Relaxed structures: CuAlO2

In CuAlO2, one O atom in 14 was replaced by P, S or Se. All runs used one cell of 28 atoms, in which the atoms and the lattice relaxed.

CuAlO2 (R-3m), relaxed in r2SCANh:
{"group": "R-3m", "cell": {"a": 2.841, "c": 16.901}, "sites": [["Al", "3b", 0, 0, 0.5], ["Cu", "3a", 0, 0, 0], ["O", "6c", 0, 0, 0.1098]]}

P substituting for O in CuAlO2 (R-3m), 1 in 14, spin-polarized, relaxed in r2SCAN:
{"group": "R3", "cell": {"a": 7.643, "c": 17.395}, "sites": [["Al", "3a", 0, 0, 0.4965], ["Al", "9b", 0.0432, 0.2381, 0.1713], ["Al", "9b", 0.1322, 0.7183, 0.4914], ["Cu", "3a", 0, 0, 0.0242], ["Cu", "9b", 0.0544, 0.2438, 0.6634], ["Cu", "9b", 0.1379, 0.7186, 0.998], ["O", "3a", 0, 0, 0.125], ["O", "9b", 0.0438, 0.2303, 0.5526], ["O", "9b", 0.0505, 0.2405, 0.7741], ["O", "9b", 0.1361, 0.7078, 0.8898], ["O", "9b", 0.1474, 0.7205, 0.1067], ["P", "3a", 0, 0, 0.9122]]}

P substituting for O in CuAlO2 (R-3m), 1 in 14, spin-polarized, relaxed in PBEsol:
{"group": "R3", "cell": {"a": 7.65, "c": 17.345}, "sites": [["Al", "3a", 0, 0, 0.5035], ["Al", "9b", 0.0514, 0.7989, 0.1759], ["Al", "9b", 0.1379, 0.4283, 0.4949], ["Cu", "3a", 0, 0, 0.9756], ["Cu", "9b", 0.0546, 0.8036, 0.6685], ["Cu", "9b", 0.1424, 0.4191, 0.0033], ["O", "3a", 0, 0, 0.8746], ["O", "9b", 0.0415, 0.8022, 0.7763], ["O", "9b", 0.0552, 0.8151, 0.5602], ["O", "9b", 0.1429, 0.4257, 0.8933], ["O", "9b", 0.1472, 0.4359, 0.1135], ["P", "3a", 0, 0, 0.0884]]}

P substituting for O in CuAlO2 (R-3m), 1 in 14, spin-polarized, relaxed in r2SCAN+D4:
{"group": "R3", "cell": {"a": 7.614, "c": 17.365}, "sites": [["Al", "3a", 0, 0, 0.4964], ["Al", "9b", 0.0432, 0.2382, 0.1713], ["Al", "9b", 0.1323, 0.7182, 0.4914], ["Cu", "3a", 0, 0, 0.0242], ["Cu", "9b", 0.0542, 0.2435, 0.6634], ["Cu", "9b", 0.1383, 0.7186, 0.998], ["O", "3a", 0, 0, 0.125], ["O", "9b", 0.044, 0.2304, 0.5527], ["O", "9b", 0.0504, 0.2405, 0.774], ["O", "9b", 0.136, 0.7078, 0.8899], ["O", "9b", 0.1476, 0.7208, 0.1066], ["P", "3a", 0, 0, 0.9123]]}

P substituting for O in CuAlO2 (R-3m), 1 in 14, spin-polarized, relaxed in r2SCANh:
{"group": "R3", "cell": {"a": 7.629, "c": 17.365}, "sites": [["Al", "3a", 0, 0, 0.4964], ["Al", "9b", 0.0432, 0.2382, 0.1713], ["Al", "9b", 0.132, 0.7183, 0.4913], ["Cu", "3a", 0, 0, 0.0247], ["Cu", "9b", 0.0549, 0.2445, 0.6633], ["Cu", "9b", 0.1384, 0.7191, 0.998], ["O", "3a", 0, 0, 0.1254], ["O", "9b", 0.044, 0.2305, 0.5525], ["O", "9b", 0.0505, 0.2403, 0.7741], ["O", "9b", 0.1357, 0.7079, 0.8898], ["O", "9b", 0.1475, 0.7206, 0.1066], ["P", "3a", 0, 0, 0.9126]]}

S substituting for O in CuAlO2 (R-3m), 1 in 14, relaxed in r2SCAN:
{"group": "R3", "cell": {"a": 7.649, "c": 17.276}, "sites": [["Al", "3a", 0, 0, 0.5021], ["Al", "9b", 0.0514, 0.7979, 0.1735], ["Al", "9b", 0.1386, 0.4289, 0.4964], ["Cu", "3a", 0, 0, 0.9802], ["Cu", "9b", 0.0466, 0.808, 0.6683], ["Cu", "9b", 0.1459, 0.4313, 0.0022], ["O", "3a", 0, 0, 0.8785], ["O", "9b", 0.0406, 0.8038, 0.777], ["O", "9b", 0.0532, 0.8145, 0.5594], ["O", "9b", 0.143, 0.4265, 0.8919], ["O", "9b", 0.1462, 0.4354, 0.1129], ["S", "3a", 0, 0, 0.0943]]}

S substituting for O in CuAlO2 (R-3m), 1 in 14, relaxed in PBEsol:
{"group": "R3", "cell": {"a": 7.657, "c": 17.226}, "sites": [["Al", "3a", 0, 0, 0.498], ["Al", "9b", 0.0429, 0.2379, 0.1706], ["Al", "9b", 0.1313, 0.718, 0.4927], ["Cu", "3a", 0, 0, 0.0198], ["Cu", "9b", 0.049, 0.237, 0.6644], ["Cu", "9b", 0.141, 0.7146, 0.9985], ["O", "3a", 0, 0, 0.1217], ["O", "9b", 0.0448, 0.2317, 0.5542], ["O", "9b", 0.0498, 0.2404, 0.7742], ["O", "9b", 0.1368, 0.7075, 0.8901], ["O", "9b", 0.1486, 0.7209, 0.1071], ["S", "3a", 0, 0, 0.9054]]}

S substituting for O in CuAlO2 (R-3m), 1 in 14, relaxed in r2SCAN+D4:
{"group": "R3", "cell": {"a": 7.62, "c": 17.245}, "sites": [["Al", "3a", 0, 0, 0.5022], ["Al", "9b", 0.0514, 0.7979, 0.1736], ["Al", "9b", 0.1385, 0.4288, 0.4964], ["Cu", "3a", 0, 0, 0.9802], ["Cu", "9b", 0.0468, 0.8081, 0.6683], ["Cu", "9b", 0.146, 0.4313, 0.0022], ["O", "3a", 0, 0, 0.8785], ["O", "9b", 0.0406, 0.8038, 0.7769], ["O", "9b", 0.0535, 0.8147, 0.5595], ["O", "9b", 0.143, 0.4265, 0.892], ["O", "9b", 0.1463, 0.4353, 0.1128], ["S", "3a", 0, 0, 0.0942]]}

S substituting for O in CuAlO2 (R-3m), 1 in 14, relaxed in r2SCANh:
{"group": "R3", "cell": {"a": 7.638, "c": 17.238}, "sites": [["Al", "3a", 0, 0, 0.4978], ["Al", "9b", 0.043, 0.2377, 0.1702], ["Al", "9b", 0.131, 0.7181, 0.4932], ["Cu", "3a", 0, 0, 0.0201], ["Cu", "9b", 0.0484, 0.2362, 0.6644], ["Cu", "9b", 0.1413, 0.7138, 0.9984], ["O", "3a", 0, 0, 0.1218], ["O", "9b", 0.0442, 0.2313, 0.5537], ["O", "9b", 0.05, 0.2402, 0.7747], ["O", "9b", 0.137, 0.7072, 0.8897], ["O", "9b", 0.1478, 0.7198, 0.1072], ["S", "3a", 0, 0, 0.9059]]}

Se substituting for O in CuAlO2 (R-3m), 1 in 14, relaxed in r2SCAN:
28
Lattice="4.4444 -0.8927 -5.7786 1.3642 -4.1393 5.6431 -2.8113 -3.4027 -5.6885" pbc="T T T"
Se 1.356 -4.129 -10.281
O 1.561 -5.884 -7.659
O 2.968 -3.42 -7.67
O 0.132 -3.431 -7.606
Cu -1.83 -3.991 -6.108
Cu 1.505 -5.82 -5.733
Cu 2.955 -3.445 -5.741
Cu 0.36 -3.337 -5.678
O 1.395 -5.796 -3.811
O 2.87 -3.406 -3.821
O 0.046 -3.333 -3.782
Al -0.007 -6.718 -2.908
Al 2.898 -6.595 -2.87
Al 4.377 -4.177 -2.913
Al -0.054 -1.662 -2.886
Al -1.386 -4.218 -2.823
Al 1.444 -4.197 -2.84
Al 2.829 -1.752 -2.829
O 0.005 -5.044 -1.864
O 2.924 -5.015 -1.89
O 1.455 -2.55 -1.843
Cu -0.063 -4.977 0.005
Cu 2.866 -5.044 -0.019
Cu 1.492 -2.795 0.033
O 2.756 -5.025 1.856
O -0.129 -4.91 1.88
O 1.382 -2.473 1.885
O 1.373 -4.156 3.675

Se substituting for O in CuAlO2 (R-3m), 1 in 14, relaxed in PBEsol:
28
Lattice="4.4733 -0.9022 -5.7734 1.3443 -4.1339 5.6083 -2.7952 -3.4161 -5.6605" pbc="T T T"
Se 1.358 -4.136 -10.262
O 1.598 -5.909 -7.635
O 0.17 -3.449 -7.571
O 3.011 -3.443 -7.648
Cu -1.807 -3.965 -6.061
Cu 1.533 -5.843 -5.725
Cu 2.987 -3.46 -5.734
Cu 0.392 -3.35 -5.661
O 1.404 -5.807 -3.818
O 2.885 -3.414 -3.831
O 0.053 -3.341 -3.784
Al 0.004 -6.732 -2.908
Al 2.915 -6.612 -2.877
Al 4.393 -4.188 -2.927
Al -0.04 -1.672 -2.872
Al -1.385 -4.226 -2.824
Al 1.456 -4.209 -2.841
Al 2.847 -1.758 -2.821
O 0.015 -5.059 -1.865
O 2.944 -5.024 -1.897
O 1.466 -2.565 -1.845
Cu -0.063 -4.993 -0.005
Cu 2.877 -5.045 -0.036
Cu 1.482 -2.783 0.018
O 2.749 -5.024 1.828
O -0.142 -4.915 1.858
O 1.366 -2.47 1.858
O 1.367 -4.159 3.653

Se substituting for O in CuAlO2 (R-3m), 1 in 14, relaxed in r2SCAN+D4:
28
Lattice="4.4312 -0.8943 -5.7687 1.3554 -4.1198 5.6257 -2.7953 -3.3934 -5.6753" pbc="T T T"
Se 1.353 -4.113 -10.276
O 2.962 -3.415 -7.658
O 1.562 -5.865 -7.647
O 0.139 -3.422 -7.59
Cu -1.812 -4.005 -6.09
Cu 1.503 -5.802 -5.725
Cu 2.954 -3.433 -5.733
Cu 0.367 -3.322 -5.668
O 1.391 -5.774 -3.809
O 2.861 -3.392 -3.818
O 0.046 -3.32 -3.777
Al -0.005 -6.693 -2.9
Al 2.888 -6.572 -2.872
Al 4.362 -4.163 -2.91
Al -0.053 -1.656 -2.878
Al -1.379 -4.203 -2.821
Al 1.441 -4.181 -2.837
Al 2.821 -1.744 -2.828
O 0.008 -5.027 -1.862
O 2.916 -4.997 -1.89
O 1.451 -2.541 -1.84
Cu -0.065 -4.963 0.002
Cu 2.864 -5.027 -0.023
Cu 1.49 -2.806 0.033
O 2.742 -5.001 1.847
O -0.131 -4.888 1.871
O 1.372 -2.461 1.878
O 1.365 -4.138 3.67

Se substituting for O in CuAlO2 (R-3m), 1 in 14, relaxed in r2SCANh:
28
Lattice="4.4292 -0.8891 -5.7603 1.3698 -4.135 5.635 -2.8123 -3.3926 -5.6781" pbc="T T T"
Se 1.355 -4.121 -10.252
O 1.548 -5.867 -7.638
O 0.119 -3.419 -7.583
O 2.951 -3.407 -7.648
Cu -1.84 -4.002 -6.11
Cu 1.502 -5.829 -5.716
Cu 2.954 -3.414 -5.723
Cu 0.344 -3.321 -5.662
O 1.391 -5.785 -3.797
O 2.86 -3.396 -3.807
O 0.044 -3.323 -3.771
Al -0.01 -6.703 -2.897
Al 2.889 -6.578 -2.856
Al 4.364 -4.166 -2.902
Al -0.061 -1.653 -2.883
Al -1.384 -4.208 -2.812
Al 1.438 -4.186 -2.831
Al 2.818 -1.747 -2.817
O 0.002 -5.032 -1.856
O 2.915 -5.002 -1.88
O 1.448 -2.541 -1.831
Cu -0.072 -4.983 0.008
Cu 2.887 -5.032 -0.012
Cu 1.491 -2.802 0.04
O 2.757 -5.017 1.86
O -0.127 -4.901 1.876
O 1.385 -2.468 1.883
O 1.369 -4.146 3.666
